Relaxed structures: SiGe

Films of SiGe with (110) faces were cut to different thicknesses. Hydrogen caps every broken bond. The in-plane lattice was held at the bulk's, and all atoms relaxed.

The (110) surface of SiGe (F-43m), 3.9 Å film, hydrogen-capped, relaxed in LDA (GPAW):
8
Lattice="5.5121 0 0 0 3.8976 0 0 0 17.5059" pbc="T T F"
H 2.24 0 6.574
H 4.603 1.949 6.551
Si 1.361 0 7.796
Ge 0.012 1.949 7.807
Ge 2.768 0 9.698
Si 4.117 1.949 9.71
H 4.997 1.949 10.932
H 1.847 0 10.955

The (110) surface of SiGe (F-43m), 3.9 Å film, hydrogen-capped, relaxed in rSCAN (GPAW):
8
Lattice="5.5527 0 0 0 3.9264 0 0 0 17.5059" pbc="T T F"
H 4.665 1.963 6.545
H 2.23 0 6.576
Si 1.367 0 7.793
Ge 0.014 1.963 7.803
Ge 2.791 0 9.703
Si 4.144 1.963 9.713
H 5.006 1.963 10.929
H 1.889 0 10.96

The (110) surface of SiGe (F-43m), 5.9 Å film, hydrogen-capped, relaxed in LDA (GPAW):
10
Lattice="5.5121 0 0 0 3.8976 0 0 0 19.4644" pbc="T T F"
H 2.246 0 6.586
H 4.603 1.949 6.552
Si 1.362 0 7.806
Ge 0.01 1.949 7.812
Ge 2.753 0 9.732
Si 4.127 1.949 9.732
Si 1.362 0 11.658
Ge 0.01 1.949 11.653
H 2.246 0 12.878
H 4.603 1.949 12.913

The (110) surface of SiGe (F-43m), 5.9 Å film, hydrogen-capped, relaxed in rSCAN (GPAW):
10
Lattice="5.5527 0 0 0 3.9264 0 0 0 19.4644" pbc="T T F"
H 4.666 1.963 6.541
H 2.235 0 6.58
Si 1.37 0 7.796
Ge 0.012 1.963 7.801
Ge 2.774 0 9.732
Si 4.155 1.963 9.732
Si 1.37 0 11.668
Ge 0.012 1.963 11.663
H 2.235 0 12.885
H 4.666 1.963 12.924

The (110) surface of SiGe (F-43m), 7.8 Å film, hydrogen-capped, relaxed in LDA (GPAW):
12
Lattice="5.5121 0 0 0 3.8976 0 0 0 21.4229" pbc="T T F"
H 2.245 0 6.589
H 4.603 1.949 6.56
Si 1.363 0 7.811
Ge 0.012 1.949 7.819
Ge 2.754 0 9.739
Si 4.13 1.949 9.743
Si 1.374 0 11.68
Ge 5.51 1.949 11.684
Ge 2.768 0 13.603
Si 4.119 1.949 13.612
H 5.001 1.949 14.834
H 1.847 0 14.863

The (110) surface of SiGe (F-43m), 7.8 Å film, hydrogen-capped, relaxed in rSCAN (GPAW):
12
Lattice="5.5527 0 0 0 3.9264 0 0 0 21.4229" pbc="T T F"
H 4.666 1.963 6.54
H 2.234 0 6.577
Si 1.371 0 7.795
Ge 0.014 1.963 7.801
Ge 2.774 0 9.733
Si 4.159 1.963 9.735
Si 1.383 0 11.688
Ge 5.55 1.963 11.69
Ge 2.79 0 13.622
Si 4.147 1.963 13.628
H 5.011 1.963 14.846
H 1.89 0 14.882

The (110) surface of SiGe (F-43m), 9.8 Å film, hydrogen-capped, relaxed in LDA (GPAW):
14
Lattice="5.5121 0 0 0 3.8976 0 0 0 23.3813" pbc="T T F"
H 2.247 0 6.596
H 4.604 1.949 6.563
Si 1.363 0 7.817
Ge 0.012 1.949 7.823
Ge 2.754 0 9.747
Si 4.13 1.949 9.747
Si 1.375 0 11.691
Ge 5.509 1.949 11.691
Ge 2.754 0 13.634
Si 4.13 1.949 13.634
Si 1.363 0 15.564
Ge 0.012 1.949 15.558
H 2.247 0 16.785
H 4.604 1.949 16.819

The (110) surface of SiGe (F-43m), 9.8 Å film, hydrogen-capped, relaxed in rSCAN (GPAW):
14
Lattice="5.5527 0 0 0 3.9264 0 0 0 23.3813" pbc="T T F"
H 4.667 1.963 6.537
H 2.235 0 6.575
Si 1.371 0 7.793
Ge 0.014 1.963 7.798
Ge 2.774 0 9.732
Si 4.159 1.963 9.733
Si 1.385 0 11.691
Ge 5.549 1.963 11.691
Ge 2.774 0 13.649
Si 4.159 1.963 13.649
Si 1.371 0 15.589
Ge 0.014 1.963 15.583
H 2.235 0 16.807
H 4.667 1.963 16.844
